Relaxed structures: HfRu

The outermost plane of Hf on both faces of a (110) film of HfRu was replaced by Al, Ti or Zr. The film has 8 atoms in its cell. They relaxed, at the in-plane lattice that an earlier step gave it.

A (110) film of HfRu, about 9 Å thick, relaxed in PBE (GPAW):
8
Lattice="3.2414 0 0 0 4.584 0 0 0 19.8759" pbc="T T F"
Hf 0 2.292 6.496
Ru 1.621 0 6.635
Hf 0 0 8.768
Ru 1.621 2.292 8.78
Ru 1.621 0 11.096
Hf 0 2.292 11.108
Ru 1.621 2.292 13.241
Hf 0 0 13.38

A (110) film of HfRu, about 9 Å thick, with Al for the outermost Hf, relaxed in PBE (GPAW):
8
Lattice="3.2414 0 0 0 4.584 0 0 0 19.8551" pbc="T T F"
Ru 1.621 0 6.653
Al 0 2.292 6.736
Hf 0 0 8.728
Ru 1.621 2.292 8.822
Ru 1.621 0 11.033
Hf 0 2.292 11.127
Al 0 0 13.119
Ru 1.621 2.292 13.203

A (110) film of HfRu, about 9 Å thick, with Ti for the outermost Hf, relaxed in PBE (GPAW):
8
Lattice="3.2414 0 0 0 4.584 0 0 0 19.8551" pbc="T T F"
Ti 0 2.292 6.643
Ru 1.621 0 6.676
Ru 1.621 2.292 8.738
Hf 0 0 8.757
Ru 1.621 0 11.117
Hf 0 2.292 11.098
Ti 0 0 13.212
Ru 1.621 2.292 13.179

A (110) film of HfRu, about 9 Å thick, with Zr for the outermost Hf, relaxed in PBE (GPAW):
8
Lattice="3.2414 0 0 0 4.584 0 0 0 19.8551" pbc="T T F"
Zr 0 2.292 6.444
Ru 1.621 0 6.633
Hf 0 0 8.767
Ru 1.621 2.292 8.763
Ru 1.621 0 11.092
Hf 0 2.292 11.088
Ru 1.621 2.292 13.222
Zr 0 0 13.411
